Relaxed structures from a DFT study of F on Ge's site in GeSi (F-43m)

They can include metastable forms and reference structures, such as a clean host or a free molecule. Learned potentials proposed many of the starting structures, and made any amorphous part.

A periodic cell (FGe26Si27, charge -3), relaxed in DD-RSH-CAM:
54
Lattice="-8.3202 0 8.3202 0 8.3202 8.3202 -8.3202 8.3202 0" pbc="T T T"
Ge -2.66 2.634 0.107
Ge -0.028 2.757 2.734
Ge -5.639 2.85 2.819
Si -6.984 7.017 4.059
Si -4.215 4.256 4.179
Si -9.781 9.763 4.163
Ge -5.617 5.664 5.533
Ge -8.357 8.355 5.521
Ge -5.565 0.029 5.551
Ge -2.822 2.845 5.571
Si -6.981 4.188 6.869
Si -9.726 6.959 6.93
Si -4.148 7.015 6.896
Si -6.949 9.726 6.93
Si -12.529 9.771 6.968
Si -9.728 12.558 6.951
Ge -5.661 2.792 8.348
Ge -13.667 5.39 8.3
Ge -8.343 5.549 8.325
Ge -5.553 8.341 8.337
Ge -11.112 8.353 8.319
Ge -8.332 11.131 8.312
Ge -2.768 5.664 8.356
Si -15.635 9.639 9.412
Si -9.707 15.671 9.486
Si -12.542 7.007 9.706
Si -6.954 6.954 9.716
Si -9.723 9.754 9.72
Si -12.476 12.489 9.672
Si -6.964 12.578 9.684
Si -9.761 4.232 9.768
Si -4.234 9.764 9.789
Ge -14.035 8.493 10.942
Ge -8.446 14.061 10.925
Ge -5.556 5.528 11.08
Ge -11.125 5.662 11.143
Ge -8.329 8.349 11.118
Ge -2.853 8.305 11.134
Ge -11.114 11.121 11.133
Si -15.246 12.407 12.435
Si -9.6 12.499 12.437
Si -12.45 9.607 12.47
Si -12.513 15.221 12.53
Si -9.732 7.043 12.571
Si -7.017 9.786 12.55
Ge -8.314 5.492 13.774
Ge -13.822 11.041 13.844
Ge -11.043 13.813 13.848
Ge -8.496 10.981 14.042
Ge -10.928 8.536 14.098
Si -15.02 14.967 15.105
Si -12.304 12.303 15.257
Si -9.305 9.332 16.001
F -15.969 15.59 16.248

A periodic cell (FGe26Si27, charge -1), relaxed in HSE06:
54
Lattice="-8.3202 0 8.3202 0 8.3202 8.3202 -8.3202 8.3202 0" pbc="T T T"
Ge -10.863 8.303 2.634
Ge -8.199 5.641 2.678
Ge -5.497 2.67 2.839
Ge -2.765 5.486 2.821
Ge -8.323 11.021 2.843
Ge -5.534 8.26 2.861
Si -4.151 4.108 4.225
Si -9.739 9.691 4.239
Si -6.855 6.854 4.274
Ge -2.786 8.29 5.548
Ge -8.302 8.279 5.574
Ge -5.544 11.057 5.551
Ge -8.336 13.774 5.585
Ge -5.476 5.484 5.679
Ge -11.159 11.012 5.652
Si -6.958 4.093 6.974
Si -9.72 6.919 6.953
Si -4.048 6.877 7.034
Si -12.595 9.633 7.007
Si -6.912 9.67 6.964
Si -9.757 12.439 6.98
Ge -8.331 5.519 8.338
Ge -5.503 8.28 8.337
Ge -8.311 11.058 8.338
Ge -11.133 8.27 8.354
Ge -14.06 10.897 8.435
Ge -5.562 13.809 8.351
Ge -10.856 13.97 8.494
Si -8.829 15.671 9.412
Si -12.527 12.468 9.624
Si -9.687 4.117 9.744
Si -6.931 6.92 9.715
Si -9.723 9.683 9.711
Si -4.097 9.67 9.715
Si -12.495 6.876 9.761
Si -15.51 9.344 9.846
Si -6.871 12.383 9.762
Ge -11.13 11.108 11.043
Ge -8.337 8.289 11.104
Ge -13.85 13.842 11.083
Si -9.759 12.66 12.28
Si -12.49 15.308 12.426
Si -9.693 6.897 12.517
Si -12.461 9.7 12.476
Si -6.981 9.689 12.523
Si -15.235 12.46 12.476
Ge -8.385 11.3 13.665
Ge -11.117 13.919 13.818
Ge -14.044 16.559 14.006
Si -9.856 9.982 14.988
Si -12.498 12.515 15.21
Si -15.53 15.122 15.538
F -8.633 9.276 15.802
Ge -11.139 11.147 16.628

A periodic cell (FGe26Si27, charge -1), relaxed in DD-RSH-CAM:
54
Lattice="-8.3202 0 8.3202 0 8.3202 8.3202 -8.3202 8.3202 0" pbc="T T T"
Ge -10.859 8.298 2.622
Ge -8.199 5.644 2.678
Ge -5.492 2.668 2.839
Ge -2.762 5.484 2.82
Ge -8.32 11.011 2.833
Ge -5.529 8.263 2.869
Si -4.147 4.106 4.226
Si -9.738 9.685 4.234
Si -6.85 6.851 4.279
Ge -5.544 11.059 5.55
Ge -8.299 8.278 5.574
Ge -2.771 8.286 5.559
Ge -8.335 13.771 5.585
Ge -5.468 5.481 5.685
Ge -11.158 11.005 5.65
Si -6.953 4.087 6.974
Si -9.718 6.918 6.954
Si -4.038 6.874 7.042
Si -12.597 9.628 7.006
Si -6.911 9.671 6.964
Si -9.759 12.437 6.981
Ge -8.33 5.515 8.335
Ge -5.501 8.278 8.335
Ge -8.309 11.06 8.338
Ge -11.132 8.269 8.356
Ge -14.064 10.886 8.438
Ge -5.572 13.823 8.353
Ge -10.847 13.971 8.509
Si -8.84 15.668 9.402
Si -12.53 12.462 9.617
Si -9.687 4.113 9.74
Si -6.932 6.918 9.711
Si -9.723 9.684 9.71
Si -4.094 9.671 9.71
Si -12.494 6.877 9.765
Si -15.51 9.323 9.836
Si -6.869 12.382 9.765
Ge -11.133 11.108 11.043
Ge -8.337 8.288 11.101
Ge -13.85 13.837 11.079
Si -9.763 12.664 12.277
Si -12.494 15.311 12.418
Si -9.689 6.894 12.515
Si -12.45 9.699 12.487
Si -6.981 9.689 12.52
Si -15.237 12.455 12.47
Ge -8.382 11.303 13.66
Ge -11.12 13.926 13.815
Ge -14.05 16.559 14.005
Si -9.846 9.986 14.997
Si -12.511 12.53 15.204
Si -15.546 15.136 15.54
F -8.661 9.319 15.846
Ge -11.151 11.159 16.618

A periodic cell (FGe26Si27, charge -1), relaxed in r2SCAN:
54
Lattice="-8.3202 0 8.3202 0 8.3202 8.3202 -8.3202 8.3202 0" pbc="T T T"
Ge -10.878 8.303 2.645
Ge -8.2 5.641 2.685
Ge -5.504 2.676 2.837
Ge -2.771 5.49 2.819
Ge -8.324 11.012 2.819
Ge -5.521 8.262 2.873
Si -4.153 4.107 4.227
Si -9.742 9.69 4.234
Si -6.855 6.86 4.275
Ge -5.547 11.055 5.54
Ge -8.308 8.28 5.577
Ge -2.759 8.281 5.56
Ge -8.328 13.771 5.58
Ge -5.47 5.494 5.678
Ge -11.156 11.014 5.652
Si -6.948 4.094 6.969
Si -9.726 6.914 6.954
Si -4.044 6.886 7.037
Si -12.6 9.635 6.998
Si -6.914 9.67 6.962
Si -9.753 12.445 6.978
Ge -8.331 5.516 8.332
Ge -11.139 8.276 8.349
Ge -5.505 8.284 8.337
Ge -8.312 11.059 8.336
Ge -5.566 13.813 8.343
Ge -14.061 10.899 8.431
Ge -10.864 13.97 8.49
Si -8.866 15.661 9.431
Si -12.529 12.461 9.631
Si -9.693 4.119 9.739
Si -6.93 6.915 9.71
Si -9.726 9.681 9.706
Si -4.103 9.671 9.724
Si -12.499 6.879 9.754
Si -15.504 9.327 9.849
Si -6.874 12.388 9.76
Ge -11.128 11.106 11.045
Ge -8.336 8.29 11.096
Ge -13.854 13.836 11.08
Si -9.753 12.653 12.286
Si -12.491 15.296 12.426
Si -9.684 6.891 12.51
Si -12.441 9.695 12.491
Si -6.978 9.685 12.52
Si -15.244 12.449 12.461
Ge -8.377 11.296 13.668
Ge -11.119 13.909 13.82
Ge -14.036 16.558 13.995
Si -9.846 9.989 15.004
Si -12.507 12.51 15.206
Si -15.519 15.125 15.518
F -8.619 9.333 15.861
Ge -11.151 11.148 16.629
